Trigonal Mn2Co4TlGa from first principles

The starting structure is that of Co2MnGa (Fm-3m), with 1/2 of the Ga replaced by Tl in one ordered arrangement.

Structure relaxed by PBE in a DFT program. Also run on that structure: r2SCAN. Relaxed separately: the machine-learned potential PET-OMat-S.

Computing times, on virtual CPUs of a shared Intel Xeon (Granite Rapids) server
Method | k-points | One run
PBE | 10×10×10 | 2.1 min on 4 CPUs
r2SCAN | 10×10×10 | 2.2 min on 4 CPUs
PET-OMat-S | n/a | under 1 s on 1 CPU
One run is the wall time to compute the 8-atom cell from scratch, at fixed geometry with those k-points, plus any analysis of its bands, orbitals and charges, which differs between methods.

The density of states is a broadened average over interpolated bands, and can be 20% or more from the value at the Fermi level itself. The formation energy's elemental references include antiferromagnetic fcc Mn. Bulk Mn2Co4TlGa was computed with parallel spins. At its relaxed geometry under PBE, one antiparallel start ends about 30 meV per magnetic atom higher, and no other order was tried.

Property | PBE | PET-OMat-S | r2SCAN
Formation energy (eV/atom) | 0.080 | 0.054 | n/a
Spin moment per atom (μB) | 1.08 | n/a | 1.38
Volume per atom (Å³) | 12.80 | 12.68 | n/a
Bulk modulus (GPa) | n/a | 138 | n/a
Density of states at E_F (states/eV per atom) | 0.77 | n/a | 0.90

It has no band gap in PBE, and the states at the Fermi level are mainly Co d and Mn d.

At 0 K, PET-OMat-S finds no imaginary vibration in a supercell of 32 atoms. In PBE it is unstable against its elements.

The crystal is trigonal (R-3m). Its primitive cell in POSCAR format:
Mn2Co4TlGa
1.0
-4.1452 0 0
-2.0726 -3.5898 0
2.0726 1.1966 6.879
Mn Co Ga Tl
2 4 1 1
Direct
0.2533 0.2533 0.7599
0.7467 0.7467 0.2401
0.629 0.629 0.8871
0.8828 0.8828 0.6484
0.1172 0.1172 0.3516
0.371 0.371 0.1129
0 0 0
0.5 0.5 0.5